Relaxed structures: ZrRhSb

In ZrRhSb, one Zr atom in 8 was replaced by Nb or Hf. All runs used one cell of 24 atoms, in which the atoms and the lattice relaxed.

ZrRhSb (F-43m), relaxed in r2SCAN-L (VASP):
{"group": "F-43m", "cell": {"a": 6.317}, "sites": [["Rh", "4d", 0.25, 0.25, 0.75], ["Sb", "4b", 0, 0, 0.5], ["Zr", "4a", 0, 0, 0]]}

Nb substituting for Zr in ZrRhSb (F-43m), 1 in 8, relaxed in r2SCAN (VASP):
{"group": "F-43m", "cell": {"a": 12.568}, "sites": [["Nb", "4a", 0, 0, 0], ["Rh", "16e", 0.1218, 0.1218, 0.1218], ["Rh", "16e", 0.1251, 0.1251, 0.6251], ["Sb", "4c", 0.25, 0.25, 0.25], ["Sb", "4d", 0.25, 0.25, 0.75], ["Sb", "24f", 0, 0, 0.2501], ["Zr", "4b", 0, 0, 0.5], ["Zr", "24g", 0.0003, 0.25, 0.75]]}

Nb substituting for Zr in ZrRhSb (F-43m), 1 in 8, relaxed in PBEsol (ABINIT):
{"group": "F-43m", "cell": {"a": 12.476}, "sites": [["Nb", "4a", 0, 0, 0], ["Rh", "16e", 0.1219, 0.1219, 0.1219], ["Rh", "16e", 0.1251, 0.1251, 0.6251], ["Sb", "4c", 0.25, 0.25, 0.25], ["Sb", "4d", 0.25, 0.25, 0.75], ["Sb", "24f", 0, 0, 0.2501], ["Zr", "4b", 0, 0, 0.5], ["Zr", "24g", 0.0001, 0.25, 0.75]]}

Nb substituting for Zr in ZrRhSb (F-43m), 1 in 8, relaxed in r2SCAN-L (VASP):
{"group": "F-43m", "cell": {"a": 12.606}, "sites": [["Nb", "4a", 0, 0, 0], ["Rh", "16e", 0.1218, 0.1218, 0.1218], ["Rh", "16e", 0.1251, 0.1251, 0.6251], ["Sb", "4c", 0.25, 0.25, 0.25], ["Sb", "4d", 0.25, 0.25, 0.75], ["Sb", "24f", 0, 0, 0.2501], ["Zr", "4b", 0, 0, 0.5], ["Zr", "24g", 0.0003, 0.25, 0.75]]}

Hf substituting for Zr in ZrRhSb (F-43m), 1 in 8, relaxed in r2SCAN (VASP):
{"group": "F-43m", "cell": {"a": 12.586}, "sites": [["Hf", "4a", 0, 0, 0], ["Rh", "16e", 0.1244, 0.1244, 0.1244], ["Rh", "16e", 0.125, 0.125, 0.625], ["Sb", "4c", 0.25, 0.25, 0.25], ["Sb", "4d", 0.25, 0.25, 0.75], ["Sb", "24f", 0, 0, 0.2496], ["Zr", "4b", 0, 0, 0.5], ["Zr", "24g", 0.0001, 0.25, 0.75]]}

Hf substituting for Zr in ZrRhSb (F-43m), 1 in 8, relaxed in PBEsol (ABINIT):
{"group": "F-43m", "cell": {"a": 12.497}, "sites": [["Hf", "4a", 0, 0, 0], ["Rh", "16e", 0.1245, 0.1245, 0.1245], ["Rh", "16e", 0.125, 0.125, 0.625], ["Sb", "4c", 0.25, 0.25, 0.25], ["Sb", "4d", 0.25, 0.25, 0.75], ["Sb", "24f", 0, 0, 0.2497], ["Zr", "4b", 0, 0, 0.5], ["Zr", "24g", 0, 0.25, 0.75]]}

Hf substituting for Zr in ZrRhSb (F-43m), 1 in 8, relaxed in r2SCAN-L (VASP):
{"group": "F-43m", "cell": {"a": 12.624}, "sites": [["Hf", "4a", 0, 0, 0], ["Rh", "16e", 0.1243, 0.1243, 0.1243], ["Rh", "16e", 0.125, 0.125, 0.625], ["Sb", "4c", 0.25, 0.25, 0.25], ["Sb", "4d", 0.25, 0.25, 0.75], ["Sb", "24f", 0, 0, 0.2496], ["Zr", "4b", 0, 0, 0.5], ["Zr", "24g", 0.0001, 0.25, 0.75]]}

Hf substituting for Zr in ZrRhSb (F-43m), 1 in 8, relaxed in HSE06 (VASP):
{"group": "F-43m", "cell": {"a": 12.521}, "sites": [["Hf", "4a", 0, 0, 0], ["Rh", "16e", 0.1245, 0.1245, 0.1245], ["Rh", "16e", 0.125, 0.125, 0.625], ["Sb", "4c", 0.25, 0.25, 0.25], ["Sb", "4d", 0.25, 0.25, 0.75], ["Sb", "24f", 0, 0, 0.2496], ["Zr", "4b", 0, 0, 0.5], ["Zr", "24g", 0.0001, 0.25, 0.75]]}
